Relaxed structures: RuCo

Biaxial strain was applied to RuCo in the (0001) plane. Positive strain is tensile. The atoms and the rest of the lattice relaxed, so that the only stress is the imposed one.

RuCo (P3m1), -1% biaxial strain in the (0001) plane, spin-polarized, relaxed in r2SCAN (doubtful):
{"group": "P3m1", "cell": {"a": 2.607, "c": 16.485}, "sites": [["Co", "1a", 0, 0, 0.1857], ["Co", "1a", 0, 0, 0.6847], ["Co", "1a", 0, 0, 0.9362], ["Co", "1c", "2/3", "1/3", 0.5686], ["Ru", "1a", 0, 0, 0.4405], ["Ru", "1c", "2/3", "1/3", 0.0604], ["Ru", "1c", "2/3", "1/3", 0.312], ["Ru", "1c", "2/3", "1/3", 0.8119]]}

RuCo (P3m1), -2% biaxial strain in the (0001) plane, spin-polarized, relaxed in r2SCAN (doubtful):
{"group": "P3m1", "cell": {"a": 2.581, "c": 16.608}, "sites": [["Co", "1a", 0, 0, 0.1859], ["Co", "1a", 0, 0, 0.6846], ["Co", "1a", 0, 0, 0.9362], ["Co", "1c", "2/3", "1/3", 0.5686], ["Ru", "1a", 0, 0, 0.4405], ["Ru", "1c", "2/3", "1/3", 0.0605], ["Ru", "1c", "2/3", "1/3", 0.3119], ["Ru", "1c", "2/3", "1/3", 0.8119]]}
